Crystal record: SrAgIBr5 (P1)

SrAgIBr5 was modelled from SrAgBr6 (P-1) by replacing 16.7% of the Br by I in an ordered pattern.

How was it computed?
Our DFT code relaxed the cell in PBEsol, with our DFT code's soft PAW datasets, plane waves to 420 eV, Gaussian smearing of 0.1 eV. A copy was also relaxed with the machine-learned potential PET-OMAD-S.

Computing times, on virtual CPUs of a shared AMD EPYC server
Method | k-points | One run
PBEsol (our DFT code) | 8×5×5 | 2.7 min on 1 CPU
r2SCAN (Quantum ESPRESSO) | 8×5×5 | not given
PET-OMAD-S | n/a | under 1 s on 1 CPU
One run is the wall time to compute the 8-atom cell from scratch, at fixed geometry with those k-points, plus any analysis of its bands, orbitals and charges, which differs between methods.

The formation energy's elemental references include the Br2 molecule and the I2 molecule. The density of states is a broadened average over interpolated bands, and can be 20% or more from the value at the Fermi level itself.

What does the calculation predict?
Method | Formation energy (eV/atom) | Volume per atom (Å³) | Bulk modulus (GPa) | Density of states within 0.4 eV of E_F (states/eV per atom)
PBEsol | −0.985 | 36.50 | 10 | 0.32
PET-OMAD-S | −0.956 | 36.46 | 11 | n/a

It has no band gap in PBEsol, and the states at the Fermi level are mainly Br p, I p and Ag d. Local-orbital LDA in the program SIESTA disagrees on the volume per atom, giving 31.24 Å³. The hybrid HSE06 in our DFT code has no result, as it relaxes the crystal to another structure. The hybrid HSE06 in the program VASP has no result, as it failed a test of convergence.

What is known of its stability?
At 0 K, PBEsol finds no imaginary vibration at the zone centre, though PET-OMAD-S finds a vibration that is very soft or unstable. Its PBEsol energy of mixing from SrAgBr6 and SrAgI6 in the P-1 structure is +20 meV/atom.

Where are the atoms?
data_SrAgIBr5
_symmetry_space_group_name_H-M 'P1'
_symmetry_Int_Tables_number 1
_cell_length_a 4.739
_cell_length_b 7.682
_cell_length_c 8.059
_cell_angle_alpha 94.02
_cell_angle_beta 92.78
_cell_angle_gamma 92.33
loop_
_atom_site_label
_atom_site_fract_x
_atom_site_fract_y
_atom_site_fract_z
I1 0.0034 0.6997 0.8166
Br1 0.9991 0.3044 0.1682
Br2 0.4016 0.1265 0.8216
Br3 0.6068 0.8757 0.1777
Br4 0.4444 0.3812 0.5931
Br5 0.5426 0.6143 0.4056
Sr1 0.5022 0.4921 0.0164
Ag1 0.9999 0.0061 0.0007